Relaxed structures: WN

Shear strain was applied to WN between [0001] and [1-100]. The strain is the decrease of the right angle between them, in hundredths of a radian. Only the atoms relaxed in the strained cells.

WN (P-6m2), relaxed in SCAN (VASP):
{"group": "P-6m2", "cell": {"a": 2.832, "c": 2.891}, "sites": [["N", "1b", 0, 0, 0.5], ["W", "1e", "2/3", "1/3", 0]]}

WN (P-6m2), +0.75% shear strain between [0001] and [1-100], relaxed in r2SCAN (our DFT code):
{"group": "Cm", "cell": {"a": 4.937, "b": 2.85, "c": 2.894, "beta": 90.43}, "sites": [["N", "2a", 0.1667, 0.5, 0.5], ["W", "2a", 0, 0, 0]]}

WN (P-6m2), +0.75% shear strain between [0001] and [1-100], relaxed in PBEsol (our DFT code):
{"group": "Cm", "cell": {"a": 4.922, "b": 2.842, "c": 2.876, "beta": 90.43}, "sites": [["N", "2a", 0.1666, 0.5, 0.5], ["W", "2a", 0, 0, 0]]}

WN (P-6m2), +0.75% shear strain between [0001] and [1-100], relaxed in optB86b-vdW (VASP):
{"group": "Cm", "cell": {"a": 4.947, "b": 2.856, "c": 2.898, "beta": 90.43}, "sites": [["N", "2a", 0.1667, 0.5, 0.5], ["W", "2a", 0, 0, 0]]}

WN (P-6m2), +0.75% shear strain between [0001] and [1-100], relaxed in SCAN (VASP):
{"group": "Cm", "cell": {"a": 4.905, "b": 2.832, "c": 2.892, "beta": 90.43}, "sites": [["N", "2a", 0.1666, 0.5, 0.5], ["W", "2a", 0, 0, 0]]}

WN (P-6m2), +0.75% shear strain between [0001] and [1-100], relaxed in mBEEF (VASP):
{"group": "Cm", "cell": {"a": 4.907, "b": 2.833, "c": 2.879, "beta": 90.43}, "sites": [["N", "2a", 0.1667, 0.5, 0.5], ["W", "2a", 0, 0, 0]]}

WN (P-6m2), +0.75% shear strain between [0001] and [1-100], relaxed in HSE06 (our DFT code):
{"group": "Cm", "cell": {"a": 4.917, "b": 2.839, "c": 2.876, "beta": 90.43}, "sites": [["N", "2a", 0.1666, 0.5, 0.5], ["W", "2a", 0, 0, 0]]}

WN (P-6m2), +0.75% shear strain between [0001] and [1-100], relaxed in HISS (our DFT code):
{"group": "Cm", "cell": {"a": 4.896, "b": 2.827, "c": 2.869, "beta": 90.43}, "sites": [["N", "2a", 0.1666, 0.5, 0.5], ["W", "2a", 0, 0, 0]]}

WN (P-6m2), +1.5% shear strain between [0001] and [1-100], relaxed in r2SCAN (our DFT code):
{"group": "Cm", "cell": {"a": 4.937, "b": 2.85, "c": 2.894, "beta": 90.86}, "sites": [["N", "2a", 0.1666, 0.5, 0.5], ["W", "2a", 0.0001, 0, 0]]}

WN (P-6m2), +1.5% shear strain between [0001] and [1-100], relaxed in PBEsol (our DFT code):
{"group": "Cm", "cell": {"a": 4.923, "b": 2.842, "c": 2.876, "beta": 90.86}, "sites": [["N", "2a", 0.1666, 0.5, 0.5], ["W", "2a", 0.0001, 0, 0]]}

WN (P-6m2), +1.5% shear strain between [0001] and [1-100], relaxed in optB86b-vdW (VASP):
{"group": "Cm", "cell": {"a": 4.947, "b": 2.856, "c": 2.898, "beta": 90.86}, "sites": [["N", "2a", 0.1666, 0.5, 0.5], ["W", "2a", 0.0001, 0, 0]]}

WN (P-6m2), +1.5% shear strain between [0001] and [1-100], relaxed in SCAN (VASP):
{"group": "Cm", "cell": {"a": 4.906, "b": 2.832, "c": 2.892, "beta": 90.86}, "sites": [["N", "2a", 0.1666, 0.5, 0.5], ["W", "2a", 0.0001, 0, 0]]}

WN (P-6m2), +1.5% shear strain between [0001] and [1-100], relaxed in mBEEF (VASP):
{"group": "Cm", "cell": {"a": 4.907, "b": 2.833, "c": 2.879, "beta": 90.86}, "sites": [["N", "2a", 0.1666, 0.5, 0.5], ["W", "2a", 0.0001, 0, 0]]}

WN (P-6m2), +1.5% shear strain between [0001] and [1-100], relaxed in HSE06 (our DFT code):
{"group": "Cm", "cell": {"a": 4.917, "b": 2.839, "c": 2.876, "beta": 90.86}, "sites": [["N", "2a", 0.1665, 0.5, 0.5001], ["W", "2a", 0.0001, 0, 0.9999]]}

WN (P-6m2), +1.5% shear strain between [0001] and [1-100], relaxed in HISS (our DFT code):
{"group": "Cm", "cell": {"a": 4.896, "b": 2.827, "c": 2.869, "beta": 90.86}, "sites": [["N", "2a", 0.1666, 0.5, 0.5001], ["W", "2a", 0.0001, 0, 0.9999]]}

WN (P-6m2), +2.25% shear strain between [0001] and [1-100], relaxed in optB86b-vdW (VASP):
{"group": "Cm", "cell": {"a": 4.947, "b": 2.856, "c": 2.898, "beta": 91.29}, "sites": [["N", "2a", 0.1665, 0.5, 0.5001], ["W", "2a", 0.0001, 0, 0.9999]]}

WN (P-6m2), +2.25% shear strain between [0001] and [1-100], relaxed in SCAN (VASP):
{"group": "Cm", "cell": {"a": 4.906, "b": 2.832, "c": 2.892, "beta": 91.29}, "sites": [["N", "2a", 0.1665, 0.5, 0.5], ["W", "2a", 0.0001, 0, 0]]}

WN (P-6m2), +2.25% shear strain between [0001] and [1-100], relaxed in mBEEF (VASP):
{"group": "Cm", "cell": {"a": 4.907, "b": 2.833, "c": 2.88, "beta": 91.29}, "sites": [["N", "2a", 0.1665, 0.5, 0.5], ["W", "2a", 0.0001, 0, 0]]}

WN (P-6m2), +2.25% shear strain between [0001] and [1-100], relaxed in HISS (our DFT code):
{"group": "Cm", "cell": {"a": 4.896, "b": 2.827, "c": 2.869, "beta": 91.29}, "sites": [["N", "2a", 0.1664, 0.5, 0.5002], ["W", "2a", 0.0002, 0, 0.9998]]}
